Relaxed structures: In2Te3

In In2Te3, one Te atom in 21 (3-fold site) was replaced by S, Sb or Bi. All runs used one cell of 35 atoms, in which the atoms and the lattice relaxed.

In2Te3 (Cm), relaxed in r2SCAN:
{"group": "Cm", "cell": {"a": 7.73, "b": 13.344, "c": 4.417, "beta": 124.81}, "sites": [["In", "4b", 0.4995, 0.34, 0.9998], ["Te", "2a", 0.2294, 0.5, 0.7281], ["Te", "4b", 0.2858, 0.1532, 0.786]]}

S substituting for Te (3-fold site) in In2Te3 (Cm), 1 in 21, relaxed in PBEsol:
35
Lattice="-8.6591 0.0202 -6.125 2.1743 -6.5037 -9.1794 -2.164 -6.5402 9.2075" pbc="T T T"
Te -6.456 -6.504 -10.979
Te -2.112 -6.505 -10.948
In -6.486 -8.685 -9.311
In -6.519 -4.429 -9.185
Te -4.376 -8.463 -7.41
Te -4.346 -4.639 -7.354
Te 0.017 -4.592 -7.362
Te 0.023 -8.385 -7.344
In -4.267 -10.971 -6.113
In -8.621 -10.947 -6.105
In -4.345 -2.103 -6.124
Te -6.526 -6.459 -4.759
Te -2.17 -6.547 -4.832
Te -2.081 -11.15 -4.282
Te -6.443 -11.107 -4.27
Te -6.521 -1.874 -4.3
Te -2.184 -1.912 -4.289
In -2.238 -4.454 -3.063
In -6.488 -8.576 -3.022
In -2.162 -8.621 -3.042
In -6.617 -4.374 -2.99
S -8.667 -4.336 -1.46
Te 0.066 -8.465 -1.288
Te -8.654 -8.411 -1.182
Te -4.307 -8.411 -1.192
Te -4.41 -4.621 -1.208
Te -0.048 -4.634 -1.241
In -4.333 -10.956 0.029
In -4.321 -2.083 0.012
In -0.011 -2.085 -0.03
Te -6.51 -6.561 1.306
Te -2.11 -6.496 1.357
In -2.155 -8.609 3.104
In -2.044 -4.399 3.118
Te -2.102 -6.535 7.413

S substituting for Te (3-fold site) in In2Te3 (Cm), 1 in 21, relaxed in r2SCAN:
35
Lattice="-8.7744 0.0202 -6.3191 2.1994 -6.6319 -9.4654 -2.1906 -6.6716 9.4957" pbc="T T T"
Te -6.563 -6.646 -11.218
Te -2.156 -6.638 -11.176
In -6.57 -8.862 -9.601
In -6.605 -4.536 -9.47
Te -4.432 -8.722 -7.705
Te 0.024 -8.645 -7.637
Te -4.401 -4.639 -7.649
In -8.734 -11.163 -6.294
In -4.325 -11.186 -6.3
In -4.404 -2.14 -6.315
Te -2.215 -6.672 -4.869
Te -6.629 -6.593 -4.792
Te -2.111 -11.27 -4.478
Te -6.53 -11.239 -4.47
Te -6.607 -2.006 -4.499
Te -2.215 -2.037 -4.489
In -2.263 -4.538 -3.155
In -6.571 -8.75 -3.109
In -2.186 -8.784 -3.129
In -6.71 -4.464 -3.078
S -8.776 -4.341 -1.558
Te 0.072 -8.723 -1.39
Te -8.766 -8.683 -1.283
Te -4.363 -8.673 -1.292
Te -4.465 -4.62 -1.316
Te -0.047 -4.634 -1.343
In -4.384 -11.179 0.036
In -4.377 -2.127 0.019
In -0.007 -2.122 -0.026
Te -6.591 -6.686 1.456
Te -2.151 -6.618 1.523
Te -2.169 -11.257 1.841
In -2.18 -8.775 3.21
In -2.06 -4.482 3.231
Te -2.151 -6.663 7.755

Sb substituting for Te (3-fold site) in In2Te3 (Cm), 1 in 21, relaxed in r2SCAN:
35
Lattice="-8.7476 -0.0146 -6.3592 2.1924 -6.6866 -9.562 -2.1998 -6.6608 9.5418" pbc="T T T"
Te -6.637 -6.71 -11.265
Te -2.213 -6.695 -11.285
In -6.568 -8.971 -9.653
In -6.563 -4.565 -9.569
Te -4.394 -8.68 -7.763
Te -4.366 -4.624 -7.746
In -4.367 -11.155 -6.407
In -4.389 -2.137 -6.369
Te -6.497 -6.654 -4.911
Te -2.234 -6.661 -4.9
Te -6.569 -11.321 -4.592
Te -2.2 -11.293 -4.583
Te -2.171 -2.037 -4.565
Te -6.558 -2.073 -4.544
In -6.563 -8.831 -3.237
In -2.172 -8.83 -3.195
In -2.185 -4.512 -3.179
In -6.714 -4.553 -3.088
Te -8.748 -8.735 -1.401
Te -4.386 -8.715 -1.391
Te 0.01 -8.671 -1.383
Te -4.368 -4.62 -1.385
Te 0.01 -4.61 -1.363
Sb -8.749 -4.855 -1.187
In -0.017 -11.164 -0.056
In -4.381 -11.207 -0.039
In -4.381 -2.154 0.005
In -0.014 -2.117 0.017
Te -2.23 -6.637 1.449
Te -6.473 -6.645 1.453
Te -2.194 -11.309 1.789
Te -2.201 -2.063 1.828
In -2.198 -8.808 3.131
In -2.05 -4.54 3.278
Te -2.178 -6.65 7.816

Bi substituting for Te (3-fold site) in In2Te3 (Cm), 1 in 21, relaxed in PBEsol:
35
Lattice="-8.65 -0.039 -6.1491 2.1703 -6.5872 -9.2754 -2.1873 -6.5101 9.2174" pbc="T T T"
Te -2.175 -6.601 -11.06
Te -6.537 -6.663 -11.027
In -6.501 -8.859 -9.322
In -6.485 -4.556 -9.287
Te -0.003 -8.532 -7.452
Te -4.329 -8.425 -7.465
Te -4.309 -4.636 -7.454
Te 0 -4.675 -7.443
In -4.317 -10.935 -6.218
In -4.355 -2.107 -6.19
Te -6.425 -6.543 -4.909
Te -2.203 -6.524 -4.882
Te -6.503 -11.233 -4.421
Te -2.179 -11.152 -4.389
Te -2.155 -1.908 -4.379
Te -6.486 -1.971 -4.339
In -6.482 -8.688 -3.201
In -2.134 -8.64 -3.122
In -2.144 -4.426 -3.108
In -6.675 -4.513 -3.003
Te -8.66 -8.549 -1.37
Te -4.348 -8.474 -1.328
Te 0 -8.388 -1.277
Te -4.31 -4.613 -1.316
Te 0.02 -4.611 -1.272
Bi -8.651 -5.01 -0.939
In -4.333 -11.005 -0.086
In -0.041 -10.927 -0.076
In -4.336 -2.12 -0.008
In -0.008 -2.081 0.002
Te -6.311 -6.471 1.28
Te -2.295 -6.479 1.265
In -2.213 -8.63 2.97
In -2.018 -4.463 3.175
Te -2.281 -6.473 7.447

Bi substituting for Te (3-fold site) in In2Te3 (Cm), 1 in 21, relaxed in r2SCAN:
35
Lattice="-8.7667 -0.0298 -6.3616 2.1995 -6.7102 -9.5852 -2.2067 -6.6382 9.5323" pbc="T T T"
Te -6.663 -6.746 -11.276
Te -2.241 -6.719 -11.309
In -6.579 -9.002 -9.652
In -6.572 -4.6 -9.584
Te -4.383 -8.678 -7.778
Te -0.003 -4.673 -7.77
Te -4.371 -4.63 -7.768
In -4.374 -11.152 -6.429
In -4.406 -2.145 -6.385
Te -6.479 -6.664 -4.949
Te -2.232 -6.655 -4.917
Te -6.588 -11.341 -4.631
Te -2.208 -11.29 -4.608
Te -6.57 -2.091 -4.555
Te -2.177 -2.04 -4.591
In -6.568 -8.848 -3.286
In -2.169 -8.829 -3.216
In -2.18 -4.509 -3.192
In -6.733 -4.581 -3.098
Te -8.77 -8.765 -1.466
Te -4.401 -8.719 -1.427
Te 0 -8.652 -1.389
Te -4.364 -4.614 -1.405
Te 0.019 -4.602 -1.379
Bi -8.767 -4.983 -1.086
In -4.391 -11.209 -0.075
In -0.029 -11.148 -0.077
In -4.388 -2.157 0.001
In -0.006 -2.116 0.012
Te -6.446 -6.613 1.443
Te -2.239 -6.623 1.419
Te -2.198 -2.067 1.819
In -2.221 -8.804 3.086
In -2.052 -4.544 3.276
Te -2.246 -6.61 7.813
